Relaxed structures: PdSnSe3

In PdSnSe3, every Pd atom was replaced by Ni or Pt. Each began in the structure of PdSnSe3, and the atoms and the lattice relaxed within its symmetry.

PdSnSe3 (C2/m), relaxed in rev-vdW-DF2 (VASP):
{"group": "C2/m", "cell": {"a": 15.348, "b": 3.794, "c": 9.48, "beta": 106.7}, "sites": [["Pd", "4i", 0.1237, 0, 0.4716], ["Se", "4i", 0.0874, 0.5, 0.2958], ["Se", "4i", 0.1336, 0, 0.0046], ["Se", "4i", 0.1909, 0.5, 0.6387], ["Sn", "4i", 0.089, 0.5, 0.8163]]}

NiSnSe3 (C2/m), relaxed in rev-vdW-DF2 (VASP):
{"group": "C2/m", "cell": {"a": 15.37, "b": 3.653, "c": 9.284, "beta": 106.16}, "sites": [["Ni", "4i", 0.1331, 0, 0.4675], ["Se", "4i", 0.0866, 0.5, 0.304], ["Se", "4i", 0.1333, 0, 0.0048], ["Se", "4i", 0.1981, 0.5, 0.6253], ["Sn", "4i", 0.0917, 0.5, 0.8064]]}

PtSnSe3 (C2/m), relaxed in rev-vdW-DF2 (VASP):
{"group": "C2/m", "cell": {"a": 15.613, "b": 3.781, "c": 9.534, "beta": 107.69}, "sites": [["Pt", "4i", 0.1272, 0, 0.4711], ["Se", "4i", 0.0881, 0.5, 0.2958], ["Se", "4i", 0.133, 0, 0.0005], ["Se", "4i", 0.1914, 0.5, 0.6395], ["Sn", "4i", 0.0882, 0.5, 0.8117]]}

PtSnSe3 (C2/m), held on the lattice of PdSnSe3, relaxed in r2SCAN+rVV10 (VASP):
{"group": "C2/m", "cell": {"a": 15.366, "b": 3.759, "c": 9.603, "beta": 106.98}, "sites": [["Pt", "4i", 0.1246, 0, 0.4729], ["Se", "4i", 0.0918, 0.5, 0.2998], ["Se", "4i", 0.1314, 0, 0.9929], ["Se", "4i", 0.1849, 0.5, 0.6398], ["Sn", "4i", 0.0829, 0.5, 0.8107]]}

PtSnSe3 (C2/m), held on the lattice of PdSnSe3, relaxed in rev-vdW-DF2 (VASP):
{"group": "C2/m", "cell": {"a": 15.348, "b": 3.794, "c": 9.481, "beta": 106.71}, "sites": [["Pt", "4i", 0.1267, 0, 0.471], ["Se", "4i", 0.0902, 0.5, 0.296], ["Se", "4i", 0.1329, 0, 0.003], ["Se", "4i", 0.191, 0.5, 0.6385], ["Sn", "4i", 0.0873, 0.5, 0.815]]}
